Relaxed structures: LiBi

Films of LiBi with (110) faces were cut to different thicknesses. Each has the bulk's composition, and bare surfaces. The in-plane lattice was held at the bulk's, and all atoms relaxed.

LiBi (P4/mmm), relaxed in r2SCAN (VASP):
{"group": "P4/mmm", "cell": {"a": 3.344, "c": 4.228}, "sites": [["Bi", "1a", 0, 0, 0], ["Li", "1d", 0.5, 0.5, 0.5]]}

The (110) surface of LiBi (P4/mmm), 7.1 Å film, relaxed in r2SCAN (VASP):
6
Lattice="4.2305 0 0 0 4.7281 0 0 0 17.7246" pbc="T T F"
Li 2.115 0 6.53
Bi 0 2.364 6.488
Bi 0 0 8.862
Li 2.115 2.364 8.862
Li 2.115 0 11.194
Bi 0 2.364 11.237

The (110) surface of LiBi (P4/mmm), 9.4 Å film, relaxed in r2SCAN (VASP):
8
Lattice="4.2305 0 0 0 4.7281 0 0 0 20.0869" pbc="T T F"
Bi 0 2.364 6.624
Li 2.115 0 6.695
Bi 0 0 8.758
Li 2.115 2.364 8.858
Li 2.115 0 11.229
Bi 0 2.364 11.329
Li 2.115 2.364 13.392
Bi 0 0 13.463

The (110) surface of LiBi (P4/mmm), 11.8 Å film, relaxed in r2SCAN (VASP):
10
Lattice="4.2305 0 0 0 4.7281 0 0 0 22.4492" pbc="T T F"
Bi 0 2.364 6.524
Li 2.115 0 6.58
Bi 0 0 8.777
Li 2.115 2.364 8.883
Li 2.115 0 11.225
Bi 0 2.364 11.225
Li 2.115 2.364 13.566
Bi 0 0 13.672
Li 2.115 0 15.869
Bi 0 2.364 15.925

The (110) surface of LiBi (P4/mmm), 14.2 Å film, relaxed in r2SCAN (VASP):
12
Lattice="4.2305 0 0 0 4.7281 0 0 0 24.8115" pbc="T T F"
Bi 0 2.364 6.615
Li 2.115 0 6.685
Bi 0 0 8.808
Li 2.115 2.364 8.844
Li 2.115 0 11.213
Bi 0 2.364 11.285
Bi 0 0 13.527
Li 2.115 2.364 13.598
Li 2.115 0 15.968
Bi 0 2.364 16.004
Li 2.115 2.364 18.126
Bi 0 0 18.197

The (110) surface of LiBi (P4/mmm), 14.2 Å film, relaxed in PBEsol (GPAW):
12
Lattice="4.1633 0 0 0 4.7104 0 0 0 24.8115" pbc="T T F"
Li 2.082 0 6.633
Bi 0 2.355 6.605
Bi 0 0 8.839
Li 2.082 2.355 8.865
Li 2.082 0 11.228
Bi 0 2.355 11.261
Bi 0 0 13.551
Li 2.082 2.355 13.584
Li 2.082 0 15.946
Bi 0 2.355 15.972
Bi 0 0 18.206
Li 2.082 2.355 18.179
